Relaxed structures: CdHg3Se2STe

In CdHg3Se2STe, every Hg atom was replaced by Mg, Zn or Pb. Each began in the structure of CdHg3Se2STe, and the atoms and the lattice relaxed within its symmetry.

CdHg3Se2STe (Cm), relaxed in rev-vdW-DF2 (CP2K):
{"group": "Cm", "cell": {"a": 8.904, "b": 8.863, "c": 6.272, "beta": 90.17}, "sites": [["Cd", "2a", 0.0234, 0, 0.9938], ["Hg", "2a", 0.484, 0, 0.0038], ["Hg", "4b", 0.2457, 0.2401, 0.5026], ["S", "2a", 0.2491, 0, 0.2525], ["Se", "4b", 0.498, 0.2509, 0.7519], ["Te", "2a", 0.2561, 0.5, 0.2409]]}

CdMg3Se2STe (Cm), relaxed in PBEsol (our DFT code):
{"group": "Cm", "cell": {"a": 8.493, "b": 8.518, "c": 6.027, "beta": 90.06}, "sites": [["Cd", "2a", 0.0107, 0, 0.0031], ["Mg", "2a", 0.4823, 0, 0.0037], ["Mg", "4b", 0.252, 0.2307, 0.4969], ["S", "2a", 0.2537, 0, 0.7475], ["Se", "4b", 0.0021, 0.2547, 0.2545], ["Te", "2a", 0.2452, 0.5, 0.7428]]}

CdMg3Se2STe (Cm), relaxed in vdW-DF3-opt1 (Quantum ESPRESSO):
{"group": "Cm", "cell": {"a": 8.503, "b": 8.526, "c": 6.034, "beta": 90.1}, "sites": [["Cd", "2a", 0.0108, 0, 0.0038], ["Mg", "2a", 0.4822, 0, 0.0033], ["Mg", "4b", 0.252, 0.2307, 0.4968], ["S", "2a", 0.2549, 0, 0.7459], ["Se", "4b", 0.0019, 0.2561, 0.2556], ["Te", "2a", 0.2443, 0.5, 0.742]]}

CdMg3Se2STe (Cm), relaxed in HSE06 (VASP):
{"group": "Cm", "cell": {"a": 8.532, "b": 8.553, "c": 6.05, "beta": 90.18}, "sites": [["Cd", "2a", 0.0111, 0, 0.003], ["Mg", "2a", 0.4828, 0, 0.0037], ["Mg", "4b", 0.2518, 0.2313, 0.4969], ["S", "2a", 0.2555, 0, 0.7453], ["Se", "4b", 0.0014, 0.256, 0.2559], ["Te", "2a", 0.2442, 0.5, 0.7425]]}

CdZn3Se2STe (Cm), relaxed in vdW-DF3-opt1 (Quantum ESPRESSO):
{"group": "Cm", "cell": {"a": 8.201, "b": 8.205, "c": 5.809, "beta": 90.48}, "sites": [["Cd", "2a", 0.0176, 0, 0.005], ["S", "2a", 0.2608, 0, 0.7356], ["Se", "4b", 0.498, 0.2377, 0.261], ["Te", "2a", 0.24, 0.5, 0.7409], ["Zn", "2a", 0.4847, 0, 0.0006], ["Zn", "4b", 0.2505, 0.2347, 0.498]]}

CdZn3Se2STe (Cm), relaxed in rev-vdW-DF2 (CP2K):
{"group": "Cm", "cell": {"a": 8.317, "b": 8.314, "c": 5.887, "beta": 90.49}, "sites": [["Cd", "2a", 0.0168, 0, 0.0043], ["S", "2a", 0.2602, 0, 0.7364], ["Se", "4b", 0.4982, 0.2381, 0.2609], ["Te", "2a", 0.2395, 0.5, 0.7409], ["Zn", "2a", 0.4848, 0, 0.0006], ["Zn", "4b", 0.2512, 0.2346, 0.498]]}

CdPb3Se2STe (Cm), relaxed in PBEsol (our DFT code):
{"group": "Cm", "cell": {"a": 7.963, "b": 10.064, "c": 6.382, "beta": 110.98}, "sites": [["Cd", "2a", 0.0125, 0, 0.9932], ["Pb", "2a", 0.0582, 0.5, 0.0854], ["Pb", "4b", 0.3101, 0.2275, 0.5575], ["S", "2a", 0.2145, 0, 0.7739], ["Se", "4b", 0.4763, 0.2834, 0.1978], ["Te", "2a", 0.1419, 0.5, 0.6369]]}

CdPb3Se2STe (Cm), relaxed in vdW-DF3-opt1 (Quantum ESPRESSO):
{"group": "Cm", "cell": {"a": 7.952, "b": 10.118, "c": 6.415, "beta": 111.96}, "sites": [["Cd", "2a", 0.0196, 0, 0.0002], ["Pb", "2a", 0.0625, 0.5, 0.0868], ["Pb", "4b", 0.3115, 0.2282, 0.5607], ["S", "2a", 0.2121, 0, 0.7703], ["Se", "4b", 0.4726, 0.2832, 0.1946], ["Te", "2a", 0.1376, 0.5, 0.6322]]}

CdPb3Se2STe (Cm), relaxed in HSE06 (VASP):
{"group": "Cm", "cell": {"a": 8.21, "b": 10.231, "c": 6.436, "beta": 108.09}, "sites": [["Cd", "2a", 0.0051, 0, 0.9895], ["Pb", "2a", 0.0358, 0.5, 0.072], ["Pb", "4b", 0.3016, 0.2287, 0.5442], ["S", "2a", 0.2181, 0, 0.779], ["Se", "4b", 0.4887, 0.2835, 0.2076], ["Te", "2a", 0.1602, 0.5, 0.6558]]}

CdPb3Se2STe (Cm), relaxed in rev-vdW-DF2 (CP2K):
{"group": "Cm", "cell": {"a": 8.196, "b": 10.308, "c": 6.544, "beta": 110.28}, "sites": [["Cd", "2a", 0.0149, 0, 0.9955], ["Pb", "2a", 0.051, 0.5, 0.0825], ["Pb", "4b", 0.3064, 0.2268, 0.5515], ["S", "2a", 0.2143, 0, 0.7752], ["Se", "4b", 0.4786, 0.2842, 0.199], ["Te", "2a", 0.1497, 0.5, 0.6457]]}

CdPb3Se2STe (Cm), held on the lattice of CdHg3Se2STe, relaxed in r2SCAN (our DFT code):
{"group": "Cm", "cell": {"a": 8.795, "b": 8.768, "c": 6.204, "beta": 90.11}, "sites": [["Cd", "2a", 0.4477, 0.5, 0.9718], ["Pb", "2a", 0.3299, 0, 0.9408], ["Pb", "4b", 0.3286, 0.2336, 0.4701], ["S", "2a", 0.1552, 0, 0.295], ["Se", "4b", 0.111, 0.2346, 0.8079], ["Te", "2a", 0.1881, 0.5, 0.2365]]}

CdPb3Se2STe (Cm), held on the lattice of CdHg3Se2STe, relaxed in PBEsol (our DFT code):
{"group": "Cm", "cell": {"a": 8.719, "b": 8.695, "c": 6.145, "beta": 90.06}, "sites": [["Cd", "2a", 0.4498, 0.5, 0.9705], ["Pb", "2a", 0.3341, 0, 0.9396], ["Pb", "4b", 0.3301, 0.2347, 0.4704], ["S", "2a", 0.1542, 0, 0.2973], ["Se", "4b", 0.1084, 0.2387, 0.8112], ["Te", "2a", 0.1848, 0.5, 0.2294]]}

CdPb3Se2STe (Cm), held on the lattice of CdHg3Se2STe, relaxed in vdW-DF3-opt1 (Quantum ESPRESSO):
{"group": "Cm", "cell": {"a": 8.781, "b": 8.745, "c": 6.185, "beta": 90.15}, "sites": [["Cd", "2a", 0.4478, 0.5, 0.9672], ["Pb", "2a", 0.3315, 0, 0.9414], ["Pb", "4b", 0.3308, 0.2345, 0.4701], ["S", "2a", 0.1539, 0, 0.2983], ["Se", "4b", 0.1099, 0.2387, 0.8106], ["Te", "2a", 0.1855, 0.5, 0.2317]]}

CdPb3Se2STe (Cm), held on the lattice of CdHg3Se2STe, relaxed in HSE06 (VASP):
{"group": "Cm", "cell": {"a": 8.777, "b": 8.76, "c": 6.223, "beta": 90.09}, "sites": [["Cd", "2a", 0.4486, 0.5, 0.0249], ["Pb", "2a", 0.3314, 0, 0.0624], ["Pb", "4b", 0.3266, 0.2352, 0.5289], ["S", "2a", 0.1599, 0, 0.7071], ["Se", "4b", 0.1103, 0.2342, 0.1914], ["Te", "2a", 0.1864, 0.5, 0.765]]}

CdPb3Se2STe (Cm), held on the lattice of CdHg3Se2STe, relaxed in rev-vdW-DF2 (CP2K):
{"group": "Cm", "cell": {"a": 8.898, "b": 8.867, "c": 6.274, "beta": 90.15}, "sites": [["Cd", "2a", 0.4481, 0.5, 0.9633], ["Pb", "2a", 0.3309, 0, 0.9454], ["Pb", "4b", 0.3312, 0.2351, 0.4688], ["S", "2a", 0.1505, 0, 0.2993], ["Se", "4b", 0.1106, 0.2393, 0.8119], ["Te", "2a", 0.1869, 0.5, 0.2306]]}
